Trigonal CsRbTeSe from first principles

The starting structure is a calculated one from the Alexandria database (agm005211545).

We optimised the atoms and lattice with plane-wave HSE06 in VASP, keeping the symmetry. We then ran RPA@r2SCAN (VASP) on the result. For comparison we relaxed it with r2SCAN (VASP).

Computing times, on virtual CPUs of a shared AMD EPYC server
Method | k-points | One run
HSE06 (VASP) | 3×3×3 | not given
r2SCAN (VASP) | 6×6×5 | not given
rSCAN (GPAW) | 6×6×5 | 2.6 min on 2 CPUs
MS1 (VASP) | 6×6×5 | not given
sX-LDA (VASP) | 3×3×3 | not given
RPA@r2SCAN (VASP) | n/a | not given
One run is the wall time to compute the 4-atom cell from scratch, at fixed geometry with those k-points, plus any analysis of its bands, orbitals and charges, which differs between methods. Semilocal runs correct the energies, forces and stresses of HSE06 (VASP) and sX-LDA (VASP) for a coarse k-mesh, and a single run's time leaves them out. The RPA's time for a cell covers about twenty starts of its program, on the primitive cell and several k-meshes, which count as one run.

Spin-orbit coupling is left out of the properties listed below, though the crystal holds Te. The RPA's numerical error is about 5 meV per atom in a crystal with a clear gap and 15 in one without, or at times three times that, so it doesn't resolve smaller differences. The HSE06 k-mesh is coarse, which can put its gap about 0.05 eV off.

{"space_group": "P3m1 (No. 156)", "abc_angstrom": [5.764, 5.764, 6.547], "angles": [90, 90, 120], "sites": [["Se", "1a", 0, 0, 0.2819], ["Rb", "1c", 0.6667, 0.3333, 0.4584], ["Te", "1a", 0, 0, 0.678], ["Cs", "1b", 0.3333, 0.6667, 0.9997]]}

Property | HSE06 | r2SCAN | RPA@r2SCAN
Band gap (eV) | 1.59 | 0.96 | n/a
Formation energy (eV/atom) | −1.016 | −1.085 | −1.111
Volume per atom (Å³) | 47.09 | 46.64 | n/a
Harmonic-mean electron mass (m_e) | 0.339 | 0.341 | n/a
Harmonic-mean hole mass (m_e) | 1.89 | 1.84 | n/a

In HSE06 the gap is indirect; the valence edge is mainly Te p and Se p. PBEsol in the program Quantum ESPRESSO disagrees on the band gap, giving 0.38 eV. The hybrid sX-LDA in the program VASP disagrees on the volume per atom, giving 41.99 Å³.

At 0 K, the machine-learned potential PET-OMat-S finds no imaginary vibration in a supercell of 32 atoms.